Monoclinic NaLiMn2O4 from first principles

NaLiMn2O4 was built from NaLiCo2O4 (P2/m; itself made from LiCoO2 by substitution) by replacing Co by Mn.

Method
PBE: plane-wave DFT (VASP), gave the structure
MACE-MPA-0: machine-learned potential, relaxed for itself

Computing times, on virtual CPUs of a shared server
Method | k-points | One run
PBE (VASP) | 8×13×7 | 2.2 min on 16 CPUs
MACE-MPA-0 | n/a | under 1 s on 1 CPU
One run is the wall time to compute the 8-atom cell from scratch, at fixed geometry with those k-points, plus any analysis of its bands, orbitals and charges, which differs between methods.

The formation energy's elemental references include antiferromagnetic fcc Mn. The spins were started parallel, and another order may lie lower.

Properties
Property | PBE | MACE-MPA-0
Band gap (eV) | 0.64 | n/a
Formation energy (eV/atom) | −1.771 | n/a
Spin moment per atom (μB) | 1.00 | n/a
Volume per atom (Å³) | 10.52 | 10.69
Bulk modulus (GPa) | n/a | 104
Harmonic-mean electron mass (m_e) | 1.862 | n/a

In PBE the valence edge is mainly Mn d and O p; the conduction edge is mainly Mn d. Local-orbital PBE in the program CP2K disagrees on the band gap, giving 0.90 eV.

Stability
At 0 K, MACE-MPA-0 finds no imaginary vibration in a supercell of 16 atoms.

Structure
The crystal is monoclinic (P2/m). Its primitive cell in fractional coordinates:
a, b, c = 5.708, 2.86, 5.673 Å; α, β, γ = 90°, 114.68°, 90°
Li 0 0 0
O 0.1965 0 0.7224
O 0.8035 0 0.2776
O 0.7123 0.5 0.7156
O 0.2877 0.5 0.2844
Na 0.5 0.5 0
Mn 0.5 0 0.5
Mn 0 0.5 0.5

Na has 6 O at 2.29 to 2.39 Å; Li has 6 O at 2.27 to 2.28 Å; Mn has 4 O at 1.93 to 1.94 Å.